Monoclinic In2Au2O3Te3 from first principles

In2Au2O3Te3 was modelled from In2Au2O3S3 (C2; itself made from Au2O3 by substitution) by replacing S by Te.

We optimised the atoms and lattice with plane-wave PBEsol in VASP, keeping the symmetry.

Computing times, on virtual CPUs of a shared server
Method | k-points | One run
PBEsol (VASP) | 9×9×5 | 4.3 min on 16 CPUs
r2SCAN (VASP) | 9×9×5 | 17 min on 16 CPUs
One run is the wall time to compute the 10-atom cell from scratch, at fixed geometry with those k-points, plus any analysis of its bands, orbitals and charges, which differs between methods.

An atom moved by 1.6 Å as the cell relaxed, so its bonds may not be those that it was built with. The cell's proportions changed by 29% as it relaxed. The density of states is a broadened average over interpolated bands, and can be 20% or more from the value at the Fermi level itself.

The crystal is monoclinic (C2). Its primitive cell in extended XYZ format, in Å:
10
Lattice="1.9531 5.4866 -5.3328 -1.9531 5.4866 -5.3328 0 -0.5971 10.5386" pbc="T T T"
O 0.7 5.487 -5.333
O -1.291 6.956 -2.987
O -1.291 3.42 2.86
Te 1.008 5.188 -0.064
Te -1 4.221 -2.058
Te -1 6.155 1.931
In 0.648 7.194 -3.833
In 0.648 3.183 3.706
Au 1.054 3.097 6.363
Au 1.054 7.28 -6.491

Method | Formation energy (eV/atom) | Volume per atom (Å³) | Density of states at E_F (states/eV per atom)
PBEsol | −0.493 | 21.34 | 0.19

It has no band gap in PBEsol. Local-orbital PBE in the program CP2K disagrees on the volume per atom, giving 22.96 Å³. The machine-learned potential MACE-MPA-0 has no result, as it relaxes the parent to another structure.